Relaxed structures: CeO2

Films of CeO2 with (001) faces were cut to different thicknesses. Each has the bulk's composition, and bare surfaces. The in-plane lattice was held at the bulk's, and all atoms relaxed.

The (001) surface of CeO2 (I41/amd), 5.9 Å film, relaxed in PBE (GPAW):
6
Lattice="4.318 0 0 0 4.318 0 0 0 17.2058" pbc="T T F"
O 0 0 6.678
Ce 2.159 0 7.168
O 2.159 2.159 7.781
O 2.159 0 9.425
Ce 2.159 2.159 10.037
O 0 2.159 10.528
